Relaxed structures: CaBi2HfO6

Biaxial strain was applied to CaBi2HfO6 in the (0001) plane. Positive strain is tensile. The atoms and the rest of the lattice relaxed, so that the only stress is the imposed one.

CaBi2HfO6 (R3), relaxed in HSE06 (our DFT code):
{"group": "R3", "cell": {"a": 5.928, "c": 15.056}, "sites": [["Bi", "3a", 0, 0, 0.2115], ["Bi", "3a", 0, 0, 0.7087], ["Ca", "3a", 0, 0, 0.999], ["Hf", "3a", 0, 0, 0.505], ["O", "9b", 0.0143, 0.4289, 0.7809], ["O", "9b", 0.0349, 0.7579, 0.6072]]}

CaBi2HfO6 (R3), relaxed in BEEF-vdW (VASP):
{"group": "R3", "cell": {"a": 5.949, "c": 15.141}, "sites": [["Bi", "3a", 0, 0, 0.2172], ["Bi", "3a", 0, 0, 0.7146], ["Ca", "3a", 0, 0, 0.9998], ["Hf", "3a", 0, 0, 0.5049], ["O", "9b", 0.0062, 0.4089, 0.7785], ["O", "9b", 0.0254, 0.7468, 0.6055]]}

CaBi2HfO6 (R3), relaxed in MN15 (VASP):
{"group": "R3", "cell": {"a": 5.907, "c": 14.533}, "sites": [["Bi", "3a", 0, 0, 0.2841], ["Bi", "3a", 0, 0, 0.7828], ["Ca", "3a", 0, 0, 0.0036], ["Hf", "3a", 0, 0, 0.4965], ["O", "9b", 0.0875, 0.6934, 0.0599], ["O", "9b", 0.0891, 0.3461, 0.555]]}

CaBi2HfO6 (R3), -1.2% biaxial strain in the (0001) plane, relaxed in HSE06 (our DFT code):
{"group": "R3", "cell": {"a": 5.859, "c": 15.119}, "sites": [["Bi", "3a", 0, 0, 0.2131], ["Bi", "3a", 0, 0, 0.7097], ["Ca", "3a", 0, 0, 0.0001], ["Hf", "3a", 0, 0, 0.5051], ["O", "9b", 0.0133, 0.4215, 0.7801], ["O", "9b", 0.0308, 0.7527, 0.6067]]}

CaBi2HfO6 (R3), -1.2% biaxial strain in the (0001) plane, relaxed in PBEsol (our DFT code):
{"group": "R3", "cell": {"a": 5.797, "c": 14.961}, "sites": [["Bi", "3a", 0, 0, 0.2188], ["Bi", "3a", 0, 0, 0.7166], ["Ca", "3a", 0, 0, 0.0009], ["Hf", "3a", 0, 0, 0.5048], ["O", "9b", 0.0093, 0.4053, 0.7771], ["O", "9b", 0.0238, 0.7434, 0.6053]]}

CaBi2HfO6 (R3), -1.2% biaxial strain in the (0001) plane, relaxed in r2SCAN (our DFT code):
{"group": "R3", "cell": {"a": 5.842, "c": 14.981}, "sites": [["Bi", "3a", 0, 0, 0.2859], ["Bi", "3a", 0, 0, 0.783], ["Ca", "3a", 0, 0, 0.9998], ["Hf", "3a", 0, 0, 0.4955], ["O", "9b", 0.0805, 0.3444, 0.5551], ["O", "9b", 0.0814, 0.6933, 0.0607]]}

CaBi2HfO6 (R3), -1.2% biaxial strain in the (0001) plane, relaxed in BEEF-vdW (VASP):
{"group": "R3", "cell": {"a": 5.877, "c": 15.285}, "sites": [["Bi", "3a", 0, 0, 0.2848], ["Bi", "3a", 0, 0, 0.7818], ["Ca", "3a", 0, 0, 0.9987], ["Hf", "3a", 0, 0, 0.4946], ["O", "9b", 0.0705, 0.3384, 0.5554], ["O", "9b", 0.0771, 0.6912, 0.0618]]}

CaBi2HfO6 (R3), -1.2% biaxial strain in the (0001) plane, relaxed in MN15 (VASP):
{"group": "R3", "cell": {"a": 5.836, "c": 14.669}, "sites": [["Bi", "3a", 0, 0, 0.2184], ["Bi", "3a", 0, 0, 0.7163], ["Ca", "3a", 0, 0, 0.9981], ["Hf", "3a", 0, 0, 0.5039], ["O", "9b", 0.0117, 0.4172, 0.7778], ["O", "9b", 0.025, 0.7506, 0.6062]]}

CaBi2HfO6 (R3), -2.4% biaxial strain in the (0001) plane, relaxed in HSE06 (our DFT code):
{"group": "R3", "cell": {"a": 5.788, "c": 15.222}, "sites": [["Bi", "3a", 0, 0, 0.2893], ["Bi", "3a", 0, 0, 0.7855], ["Ca", "3a", 0, 0, 0.9986], ["Hf", "3a", 0, 0, 0.4945], ["O", "9b", 0.081, 0.3453, 0.554], ["O", "9b", 0.0814, 0.6945, 0.0606]]}

CaBi2HfO6 (R3), -2.4% biaxial strain in the (0001) plane, relaxed in PBEsol (our DFT code):
{"group": "R3", "cell": {"a": 5.727, "c": 15.171}, "sites": [["Bi", "3a", 0, 0, 0.219], ["Bi", "3a", 0, 0, 0.7162], ["Ca", "3a", 0, 0, 0.0025], ["Hf", "3a", 0, 0, 0.5056], ["O", "9b", 0.0085, 0.402, 0.7771], ["O", "9b", 0.0249, 0.7417, 0.6047]]}

CaBi2HfO6 (R3), -2.4% biaxial strain in the (0001) plane, relaxed in r2SCAN (our DFT code):
{"group": "R3", "cell": {"a": 5.771, "c": 15.142}, "sites": [["Bi", "3a", 0, 0, 0.2179], ["Bi", "3a", 0, 0, 0.7145], ["Ca", "3a", 0, 0, 0.0018], ["Hf", "3a", 0, 0, 0.505], ["O", "9b", 0.0099, 0.4085, 0.7777], ["O", "9b", 0.0257, 0.7449, 0.6053]]}

CaBi2HfO6 (R3), -2.4% biaxial strain in the (0001) plane, relaxed in BEEF-vdW (VASP):
{"group": "R3", "cell": {"a": 5.805, "c": 15.465}, "sites": [["Bi", "3a", 0, 0, 0.2847], ["Bi", "3a", 0, 0, 0.7814], ["Ca", "3a", 0, 0, 0.9973], ["Hf", "3a", 0, 0, 0.4939], ["O", "9b", 0.0665, 0.3376, 0.5556], ["O", "9b", 0.0749, 0.6915, 0.0624]]}

CaBi2HfO6 (R3), -2.4% biaxial strain in the (0001) plane, relaxed in MN15 (VASP):
{"group": "R3", "cell": {"a": 5.765, "c": 14.837}, "sites": [["Bi", "3a", 0, 0, 0.2192], ["Bi", "3a", 0, 0, 0.7165], ["Ca", "3a", 0, 0, 0.9999], ["Hf", "3a", 0, 0, 0.5045], ["O", "9b", 0.0106, 0.4123, 0.7773], ["O", "9b", 0.0246, 0.7476, 0.6054]]}

CaBi2HfO6 (R3), -3.6% biaxial strain in the (0001) plane, relaxed in HSE06 (our DFT code):
{"group": "R3", "cell": {"a": 5.717, "c": 15.376}, "sites": [["Bi", "3a", 0, 0, 0.2888], ["Bi", "3a", 0, 0, 0.7846], ["Ca", "3a", 0, 0, 0.9971], ["Hf", "3a", 0, 0, 0.494], ["O", "9b", 0.075, 0.344, 0.5545], ["O", "9b", 0.078, 0.6935, 0.0612]]}

CaBi2HfO6 (R3), -3.6% biaxial strain in the (0001) plane, relaxed in PBEsol (our DFT code):
{"group": "R3", "cell": {"a": 5.656, "c": 15.4}, "sites": [["Bi", "3a", 0, 0, 0.2843], ["Bi", "3a", 0, 0, 0.7811], ["Ca", "3a", 0, 0, 0.9959], ["Hf", "3a", 0, 0, 0.4936], ["O", "9b", 0.0653, 0.3411, 0.5563], ["O", "9b", 0.0737, 0.6933, 0.0626]]}

CaBi2HfO6 (R3), -3.6% biaxial strain in the (0001) plane, relaxed in r2SCAN (our DFT code):
{"group": "R3", "cell": {"a": 5.7, "c": 15.348}, "sites": [["Bi", "3a", 0, 0, 0.2856], ["Bi", "3a", 0, 0, 0.7816], ["Ca", "3a", 0, 0, 0.9966], ["Hf", "3a", 0, 0, 0.4942], ["O", "9b", 0.0706, 0.3421, 0.5558], ["O", "9b", 0.076, 0.6931, 0.062]]}

CaBi2HfO6 (R3), -3.6% biaxial strain in the (0001) plane, relaxed in BEEF-vdW (VASP):
{"group": "R3", "cell": {"a": 5.734, "c": 15.667}, "sites": [["Bi", "3a", 0, 0, 0.2188], ["Bi", "3a", 0, 0, 0.7153], ["Ca", "3a", 0, 0, 0.0041], ["Hf", "3a", 0, 0, 0.5068], ["O", "9b", 0.0035, 0.3959, 0.7776], ["O", "9b", 0.026, 0.7399, 0.6036]]}

CaBi2HfO6 (R3), -3.6% biaxial strain in the (0001) plane, relaxed in MN15 (VASP):
{"group": "R3", "cell": {"a": 5.695, "c": 15.044}, "sites": [["Bi", "3a", 0, 0, 0.2196], ["Bi", "3a", 0, 0, 0.7163], ["Ca", "3a", 0, 0, 0.0018], ["Hf", "3a", 0, 0, 0.5053], ["O", "9b", 0.0096, 0.4081, 0.7772], ["O", "9b", 0.0255, 0.7455, 0.6047]]}

CaBi2HfO6 (R3), -3.6% biaxial strain in the (0001) plane, other dimensions held, relaxed in HSE06 (our DFT code):
{"group": "R3", "cell": {"a": 5.717, "c": 15.067}, "sites": [["Bi", "3a", 0, 0, 0.2856], ["Bi", "3a", 0, 0, 0.7825], ["Ca", "3a", 0, 0, 0.9984], ["Hf", "3a", 0, 0, 0.4947], ["O", "9b", 0.0735, 0.3444, 0.5556], ["O", "9b", 0.0771, 0.6914, 0.0612]]}

CaBi2HfO6 (R3), -3.6% biaxial strain in the (0001) plane, other dimensions held, relaxed in PBEsol (our DFT code):
{"group": "R3", "cell": {"a": 5.656, "c": 14.775}, "sites": [["Bi", "3a", 0, 0, 0.2793], ["Bi", "3a", 0, 0, 0.7776], ["Ca", "3a", 0, 0, 0.9986], ["Hf", "3a", 0, 0, 0.4954], ["O", "9b", 0.0696, 0.3441, 0.5581], ["O", "9b", 0.0755, 0.6929, 0.0622]]}

CaBi2HfO6 (R3), -3.6% biaxial strain in the (0001) plane, other dimensions held, relaxed in r2SCAN (our DFT code):
{"group": "R3", "cell": {"a": 5.7, "c": 14.85}, "sites": [["Bi", "3a", 0, 0, 0.2812], ["Bi", "3a", 0, 0, 0.7788], ["Ca", "3a", 0, 0, 0.9988], ["Hf", "3a", 0, 0, 0.4955], ["O", "9b", 0.072, 0.3438, 0.5574], ["O", "9b", 0.0767, 0.692, 0.0617]]}

CaBi2HfO6 (R3), -3.6% biaxial strain in the (0001) plane, other dimensions held, relaxed in BEEF-vdW (VASP):
{"group": "R3", "cell": {"a": 5.734, "c": 15.136}, "sites": [["Bi", "3a", 0, 0, 0.2217], ["Bi", "3a", 0, 0, 0.7194], ["Ca", "3a", 0, 0, 0.0023], ["Hf", "3a", 0, 0, 0.5057], ["O", "9b", 0.0058, 0.3992, 0.776], ["O", "9b", 0.0263, 0.7414, 0.6038]]}

CaBi2HfO6 (R3), -3.6% biaxial strain in the (0001) plane, other dimensions held, relaxed in MN15 (VASP):
{"group": "R3", "cell": {"a": 5.695, "c": 14.533}, "sites": [["Bi", "3a", 0, 0, 0.2227], ["Bi", "3a", 0, 0, 0.721], ["Ca", "3a", 0, 0, 0.999], ["Hf", "3a", 0, 0, 0.5039], ["O", "9b", 0.0112, 0.4092, 0.7754], ["O", "9b", 0.0237, 0.7459, 0.6052]]}
